Relaxed structures: SiC

Hydrostatic pressure was applied to SiC. The atoms and the lattice relaxed at each pressure.

SiC (R3m), at 4 GPa, relaxed in r2SCAN (VASP):
{"group": "R3m", "cell": {"a": 3.06, "c": 82.594}, "sites": [["C", "3a", 0, 0, 0.0984], ["C", "3a", 0, 0, 0.1591], ["C", "3a", 0, 0, 0.2802], ["C", "3a", 0, 0, 0.3711], ["C", "3a", 0, 0, 0.462], ["C", "3a", 0, 0, 0.5529], ["C", "3a", 0, 0, 0.6742], ["C", "3a", 0, 0, 0.7348], ["C", "3a", 0, 0, 0.856], ["C", "3a", 0, 0, 0.9166], ["C", "3a", 0, 0, 0.9773], ["Si", "3a", 0, 0, 0.1212], ["Si", "3a", 0, 0, 0.1818], ["Si", "3a", 0, 0, 0.303], ["Si", "3a", 0, 0, 0.3939], ["Si", "3a", 0, 0, 0.4848], ["Si", "3a", 0, 0, 0.5757], ["Si", "3a", 0, 0, 0.6969], ["Si", "3a", 0, 0, 0.7576], ["Si", "3a", 0, 0, 0.8787], ["Si", "3a", 0, 0, 0.9394], ["Si", "3a", 0, 0, 0]]}

SiC (R3m), at 4 GPa, relaxed in PBEsol (VASP):
{"group": "R3m", "cell": {"a": 3.063, "c": 82.645}, "sites": [["C", "3a", 0, 0, 0.0227], ["C", "3a", 0, 0, 0.0834], ["C", "3a", 0, 0, 0.144], ["C", "3a", 0, 0, 0.2652], ["C", "3a", 0, 0, 0.3258], ["C", "3a", 0, 0, 0.4471], ["C", "3a", 0, 0, 0.538], ["C", "3a", 0, 0, 0.6289], ["C", "3a", 0, 0, 0.7198], ["C", "3a", 0, 0, 0.8409], ["C", "3a", 0, 0, 0.9016], ["Si", "3a", 0, 0, 0], ["Si", "3a", 0, 0, 0.0606], ["Si", "3a", 0, 0, 0.1213], ["Si", "3a", 0, 0, 0.2424], ["Si", "3a", 0, 0, 0.3031], ["Si", "3a", 0, 0, 0.4243], ["Si", "3a", 0, 0, 0.5152], ["Si", "3a", 0, 0, 0.6061], ["Si", "3a", 0, 0, 0.697], ["Si", "3a", 0, 0, 0.8182], ["Si", "3a", 0, 0, 0.8788]]}

SiC (R3m), at 8 GPa, relaxed in r2SCAN (VASP):
{"group": "R3m", "cell": {"a": 3.044, "c": 82.151}, "sites": [["C", "3a", 0, 0, 0.0984], ["C", "3a", 0, 0, 0.1591], ["C", "3a", 0, 0, 0.2802], ["C", "3a", 0, 0, 0.3711], ["C", "3a", 0, 0, 0.462], ["C", "3a", 0, 0, 0.5529], ["C", "3a", 0, 0, 0.6742], ["C", "3a", 0, 0, 0.7348], ["C", "3a", 0, 0, 0.856], ["C", "3a", 0, 0, 0.9166], ["C", "3a", 0, 0, 0.9773], ["Si", "3a", 0, 0, 0.1212], ["Si", "3a", 0, 0, 0.1818], ["Si", "3a", 0, 0, 0.303], ["Si", "3a", 0, 0, 0.3939], ["Si", "3a", 0, 0, 0.4848], ["Si", "3a", 0, 0, 0.5757], ["Si", "3a", 0, 0, 0.6969], ["Si", "3a", 0, 0, 0.7576], ["Si", "3a", 0, 0, 0.8787], ["Si", "3a", 0, 0, 0.9394], ["Si", "3a", 0, 0, 0]]}

SiC (R3m), at 8 GPa, relaxed in PBEsol (VASP):
{"group": "R3m", "cell": {"a": 3.046, "c": 82.191}, "sites": [["C", "3a", 0, 0, 0.0984], ["C", "3a", 0, 0, 0.1591], ["C", "3a", 0, 0, 0.2802], ["C", "3a", 0, 0, 0.3711], ["C", "3a", 0, 0, 0.462], ["C", "3a", 0, 0, 0.5529], ["C", "3a", 0, 0, 0.6742], ["C", "3a", 0, 0, 0.7348], ["C", "3a", 0, 0, 0.856], ["C", "3a", 0, 0, 0.9166], ["C", "3a", 0, 0, 0.9773], ["Si", "3a", 0, 0, 0.1212], ["Si", "3a", 0, 0, 0.1818], ["Si", "3a", 0, 0, 0.303], ["Si", "3a", 0, 0, 0.3939], ["Si", "3a", 0, 0, 0.4848], ["Si", "3a", 0, 0, 0.5757], ["Si", "3a", 0, 0, 0.6969], ["Si", "3a", 0, 0, 0.7576], ["Si", "3a", 0, 0, 0.8787], ["Si", "3a", 0, 0, 0.9394], ["Si", "3a", 0, 0, 0]]}

SiC (R3m), at 12 GPa, relaxed in r2SCAN (VASP):
{"group": "R3m", "cell": {"a": 3.029, "c": 81.734}, "sites": [["C", "3a", 0, 0, 0.0984], ["C", "3a", 0, 0, 0.1591], ["C", "3a", 0, 0, 0.2802], ["C", "3a", 0, 0, 0.3711], ["C", "3a", 0, 0, 0.462], ["C", "3a", 0, 0, 0.5529], ["C", "3a", 0, 0, 0.6742], ["C", "3a", 0, 0, 0.7348], ["C", "3a", 0, 0, 0.856], ["C", "3a", 0, 0, 0.9166], ["C", "3a", 0, 0, 0.9773], ["Si", "3a", 0, 0, 0.1212], ["Si", "3a", 0, 0, 0.1818], ["Si", "3a", 0, 0, 0.303], ["Si", "3a", 0, 0, 0.3939], ["Si", "3a", 0, 0, 0.4848], ["Si", "3a", 0, 0, 0.5757], ["Si", "3a", 0, 0, 0.6969], ["Si", "3a", 0, 0, 0.7576], ["Si", "3a", 0, 0, 0.8787], ["Si", "3a", 0, 0, 0.9394], ["Si", "3a", 0, 0, 0]]}

SiC (R3m), at 12 GPa, relaxed in PBEsol (VASP):
{"group": "R3m", "cell": {"a": 3.031, "c": 81.766}, "sites": [["C", "3a", 0, 0, 0.0227], ["C", "3a", 0, 0, 0.0834], ["C", "3a", 0, 0, 0.144], ["C", "3a", 0, 0, 0.2652], ["C", "3a", 0, 0, 0.3258], ["C", "3a", 0, 0, 0.4471], ["C", "3a", 0, 0, 0.538], ["C", "3a", 0, 0, 0.6289], ["C", "3a", 0, 0, 0.7198], ["C", "3a", 0, 0, 0.8409], ["C", "3a", 0, 0, 0.9016], ["Si", "3a", 0, 0, 0], ["Si", "3a", 0, 0, 0.0606], ["Si", "3a", 0, 0, 0.1213], ["Si", "3a", 0, 0, 0.2424], ["Si", "3a", 0, 0, 0.3031], ["Si", "3a", 0, 0, 0.4243], ["Si", "3a", 0, 0, 0.5152], ["Si", "3a", 0, 0, 0.6061], ["Si", "3a", 0, 0, 0.697], ["Si", "3a", 0, 0, 0.8182], ["Si", "3a", 0, 0, 0.8788]]}
